Relaxed structures: BeSe

The crystal structure of BeSe was changed from wurtzite to zinc blende or P42/mnm. The composition was held, and the atoms and the lattice relaxed within each structure's symmetry.

BeSe (P63mc), relaxed in revPBE+D3(BJ) (VASP):
{"group": "P6_3mc", "cell": {"a": 3.577, "c": 5.91}, "sites": [["Be", "2b", "1/3", "2/3", 0.0022], ["Se", "2b", "1/3", "2/3", 0.3753]]}

BeSe (P63mc), relaxed in revTPSS (VASP):
{"group": "P6_3mc", "cell": {"a": 3.643, "c": 6.004}, "sites": [["Be", "2b", "1/3", "2/3", 0.0018], ["Se", "2b", "1/3", "2/3", 0.3757]]}

BeSe (F-43m), relaxed in PBE (Quantum ESPRESSO):
{"group": "F-43m", "cell": {"a": 5.178}, "sites": [["Be", "4a", 0, 0, 0], ["Se", "4c", 0.25, 0.25, 0.25]]}

BeSe (F-43m), relaxed in revPBE+D3(BJ) (VASP):
{"group": "F-43m", "cell": {"a": 5.076}, "sites": [["Be", "4a", 0, 0, 0], ["Se", "4c", 0.25, 0.25, 0.25]]}

BeSe (P42/mnm), relaxed in PBE (Quantum ESPRESSO):
{"group": "P4_2/mnm", "cell": {"a": 6.293, "c": 3.675}, "sites": [["Be", "4g", 0.1694, 0.1694, 0.5], ["Se", "4f", 0.1901, 0.8099, 0.5]]}

BeSe (P42/mnm), relaxed in revPBE+D3(BJ) (VASP):
{"group": "P4_2/mnm", "cell": {"a": 6.15, "c": 3.627}, "sites": [["Be", "4g", 0.1681, 0.1681, 0.5], ["Se", "4f", 0.1929, 0.8071, 0.5]]}

BeSe (P42/mnm), relaxed in revTPSS (VASP):
{"group": "P4_2/mnm", "cell": {"a": 6.275, "c": 3.672}, "sites": [["Be", "4g", 0.1691, 0.1691, 0.5], ["Se", "4f", 0.1907, 0.8093, 0.5]]}
